Relaxed structures: CdMn3Se2Te2

Hydrostatic pressure was applied to CdMn3Se2Te2. The atoms and the lattice relaxed at each pressure.

CdMn3Se2Te2 (R3m), spin-polarized, not the ground state, relaxed in PBEsol:
{"group": "R3m", "cell": {"a": 4.304, "c": 42.215}, "sites": [["Cd", "3a", 0, 0, 0.6199], ["Mn", "3a", 0, 0, 0.1313], ["Mn", "3a", 0, 0, 0.3767], ["Mn", "3a", 0, 0, 0.8728], ["Se", "3a", 0, 0, 0.1905], ["Se", "3a", 0, 0, 0.932], ["Te", "3a", 0, 0, 0.4403], ["Te", "3a", 0, 0, 0.6865]]}

CdMn3Se2Te2 (R3m), at 0.5 GPa, spin-polarized, not the ground state, relaxed in PBEsol:
{"group": "R3m", "cell": {"a": 4.285, "c": 42.069}, "sites": [["Cd", "3a", 0, 0, 0.6199], ["Mn", "3a", 0, 0, 0.1313], ["Mn", "3a", 0, 0, 0.3768], ["Mn", "3a", 0, 0, 0.8726], ["Se", "3a", 0, 0, 0.1906], ["Se", "3a", 0, 0, 0.9319], ["Te", "3a", 0, 0, 0.4403], ["Te", "3a", 0, 0, 0.6865]]}

CdMn3Se2Te2 (R3m), at 0.5 GPa, spin-polarized, not the ground state, relaxed in HSE06:
{"group": "R3m", "cell": {"a": 4.388, "c": 42.968}, "sites": [["Cd", "3a", 0, 0, 0.3801], ["Mn", "3a", 0, 0, 0.1263], ["Mn", "3a", 0, 0, 0.624], ["Mn", "3a", 0, 0, 0.869], ["Se", "3a", 0, 0, 0.0668], ["Se", "3a", 0, 0, 0.8095], ["Te", "3a", 0, 0, 0.3144], ["Te", "3a", 0, 0, 0.5599]]}

CdMn3Se2Te2 (R3m), at 1 GPa, spin-polarized, not the ground state, relaxed in PBEsol:
{"group": "R3m", "cell": {"a": 4.265, "c": 41.925}, "sites": [["Cd", "3a", 0, 0, 0.38], ["Mn", "3a", 0, 0, 0.1275], ["Mn", "3a", 0, 0, 0.6231], ["Mn", "3a", 0, 0, 0.8686], ["Se", "3a", 0, 0, 0.0682], ["Se", "3a", 0, 0, 0.8094], ["Te", "3a", 0, 0, 0.3135], ["Te", "3a", 0, 0, 0.5597]]}

CdMn3Se2Te2 (R3m), at 1 GPa, spin-polarized, not the ground state, relaxed in HSE06:
{"group": "R3m", "cell": {"a": 4.372, "c": 42.832}, "sites": [["Cd", "3a", 0, 0, 0.6199], ["Mn", "3a", 0, 0, 0.131], ["Mn", "3a", 0, 0, 0.376], ["Mn", "3a", 0, 0, 0.8737], ["Se", "3a", 0, 0, 0.1906], ["Se", "3a", 0, 0, 0.9332], ["Te", "3a", 0, 0, 0.4401], ["Te", "3a", 0, 0, 0.6856]]}

CdMn3Se2Te2 (R3m), at 1.5 GPa, spin-polarized, not the ground state, relaxed in PBEsol:
{"group": "R3m", "cell": {"a": 4.248, "c": 41.784}, "sites": [["Cd", "3a", 0, 0, 0.62], ["Mn", "3a", 0, 0, 0.1314], ["Mn", "3a", 0, 0, 0.377], ["Mn", "3a", 0, 0, 0.8723], ["Se", "3a", 0, 0, 0.1906], ["Se", "3a", 0, 0, 0.9317], ["Te", "3a", 0, 0, 0.4404], ["Te", "3a", 0, 0, 0.6865]]}

CdMn3Se2Te2 (R3m), at 1.5 GPa, spin-polarized, not the ground state, relaxed in HSE06:
{"group": "R3m", "cell": {"a": 4.358, "c": 42.692}, "sites": [["Cd", "3a", 0, 0, 0.6198], ["Mn", "3a", 0, 0, 0.131], ["Mn", "3a", 0, 0, 0.376], ["Mn", "3a", 0, 0, 0.8736], ["Se", "3a", 0, 0, 0.1907], ["Se", "3a", 0, 0, 0.9332], ["Te", "3a", 0, 0, 0.4401], ["Te", "3a", 0, 0, 0.6855]]}

CdMn3Se2Te2 (R3m), at 2 GPa, spin-polarized, not the ground state, relaxed in PBEsol:
{"group": "R3m", "cell": {"a": 4.232, "c": 41.646}, "sites": [["Cd", "3a", 0, 0, 0.38], ["Mn", "3a", 0, 0, 0.1278], ["Mn", "3a", 0, 0, 0.6229], ["Mn", "3a", 0, 0, 0.8685], ["Se", "3a", 0, 0, 0.0684], ["Se", "3a", 0, 0, 0.8093], ["Te", "3a", 0, 0, 0.3134], ["Te", "3a", 0, 0, 0.5596]]}

CdMn3Se2Te2 (R3m), at 2 GPa, spin-polarized, not the ground state, relaxed in HSE06:
{"group": "R3m", "cell": {"a": 4.344, "c": 42.561}, "sites": [["Cd", "3a", 0, 0, 0.3802], ["Mn", "3a", 0, 0, 0.1264], ["Mn", "3a", 0, 0, 0.624], ["Mn", "3a", 0, 0, 0.8689], ["Se", "3a", 0, 0, 0.0669], ["Se", "3a", 0, 0, 0.8093], ["Te", "3a", 0, 0, 0.3145], ["Te", "3a", 0, 0, 0.5599]]}
